Trigonal Hf3ZrO8 from first principles

The starting structure is that of HfO2 (Fm-3m), with 1/4 of the Hf replaced by Zr in one ordered arrangement.

We optimised the atoms and lattice with plane-wave r2SCAN in VASP, keeping the symmetry. We then ran LAK (VASP) on the result. For comparison we relaxed it with PBEsol (VASP) and the machine-learned potential MACE-MPA-0+D3(BJ).

Computing times, on virtual CPUs of a shared Intel Xeon server
Method | k-points | One run
r2SCAN (VASP) | 8×8×8 | 2.5 min on 4 CPUs
PBEsol (VASP) | 8×8×8 | 2.2 min on 2 CPUs
LAK (VASP) | 8×8×8 | 8.4 min on 2 CPUs
MACE-MPA-0+D3(BJ) | n/a | under 1 s on 1 CPU
One run is the wall time to compute the 12-atom cell from scratch, at fixed geometry with those k-points, plus any analysis of its bands, orbitals and charges, which differs between methods.

A machine-learned potential finds that this structure, once disturbed, distorts and gains at least 35 meV per atom.

Property | r2SCAN | PBEsol | MACE-MPA-0+D3(BJ) | LAK
Band gap (eV) | 4.07 | 3.53 | n/a | 4.20
Formation energy (eV/atom) | −3.821 | −3.595 | −3.692 | n/a
Volume per atom (Å³) | 10.72 | 10.62 | 10.85 | n/a
Bulk modulus (GPa) | n/a | n/a | 254 | n/a
Harmonic-mean electron mass (m_e) | 1.266 | 1.022 | n/a | 1.418
Harmonic-mean hole mass (m_e) | 0.71 | 0.71 | n/a | 0.72

In r2SCAN the gap is indirect; the valence edge is mainly O p; the conduction edge is mainly Zr d and Hf d.

At 0 K, MACE-MPA-0+D3(BJ) finds it unstable, with imaginary vibration in a supercell of 48 atoms (down to 178i cm⁻¹).

The crystal is trigonal, R-3m (No. 166, hexagonal axes), with a = 3.570 Å, c = 34.973 Å. Its sites are O 6c (0, 0, 0.0621), 6c (0, 0, 0.3127), 6c (0, 0, 0.1882), 6c (0, 0, 0.4367); Zr 3b (0, 0, 1/2); Hf 3a (0, 0, 0), 6c (0, 0, 0.2506). Hf has 8 O at 2.17 to 2.18 Å; Zr has 8 O at 2.19 to 2.22 Å.